Relaxed structures from a DFT study of Cu on Zr's site in Pb2ZrTiO6 (R3m)

They can include metastable forms and reference structures, such as a clean host or a free molecule. Learned potentials proposed many of the starting structures, and made any amorphous part.

A periodic cell (36 O, 12 Pb, 6 Ti and 6 Zr atoms), relaxed in DD-RSH-CAM:
60
Lattice="5.7339 -6.621 -4.7477 -2.867 8.2762 -4.7477 5.7339 6.621 4.7477" pbc="T T T"
O 4.264 2.42 -7.65
Ti 2.84 1.668 -6.235
O 4.322 0.823 -5.353
O 5.73 -1.67 -5.337
O 2.908 3.286 -5.314
O 1.437 5.812 -5.321
O 4.32 5.793 -5.341
O 7.152 5.815 -5.297
Pb 5.696 3.325 -4.74
Pb -2.748 8.25 -4.737
Pb 2.975 8.273 -4.739
Zr 5.718 0.016 -3.877
Zr 8.597 4.945 -3.884
Zr 2.851 4.963 -3.876
O 4.214 -0.892 -2.887
O 7.196 -0.916 -2.901
O 5.725 1.765 -2.887
O 1.368 4.067 -2.881
O 4.403 4.127 -2.9
O 7.088 4.098 -2.887
O 2.958 6.728 -2.895
O 8.706 6.697 -2.897
O 1.537 9.018 -2.877
O 7.295 9.018 -2.873
O 4.231 9.125 -2.906
Pb 5.916 -3.228 -2.422
Pb 8.637 1.637 -2.388
Pb 2.799 1.66 -2.398
Pb 5.665 6.523 -2.405
Pb -0.132 6.65 -2.426
Pb 3.105 11.486 -2.442
Ti 2.92 -1.652 -1.493
Ti 8.678 -1.672 -1.49
Ti 0.012 3.326 -1.491
Ti 5.748 3.272 -1.498
Ti 2.849 8.247 -1.488
O 2.845 -0.007 -0.592
O 8.578 0 -0.59
O 1.422 2.483 -0.589
O 4.316 2.479 -0.584
O 7.159 2.497 -0.593
O 10.041 2.477 -0.602
O 5.733 4.958 -0.593
O 1.484 7.433 -0.562
O 4.312 7.445 -0.599
O 7.207 7.444 -0.568
O 2.906 9.922 -0.594
O 4.328 12.413 -0.598
Pb 2.843 4.981 0.012
Pb 8.585 4.962 0.009
Pb 5.718 9.9 0.025
Zr 8.687 1.628 0.88
Zr 2.932 1.653 0.89
Zr 5.729 6.594 0.874
O 8.54 3.4 1.847
O 5.736 8.36 1.841
O 2.824 3.404 1.87
O 7.247 5.748 1.854
O 4.173 5.768 1.862
O 4.395 10.715 1.855
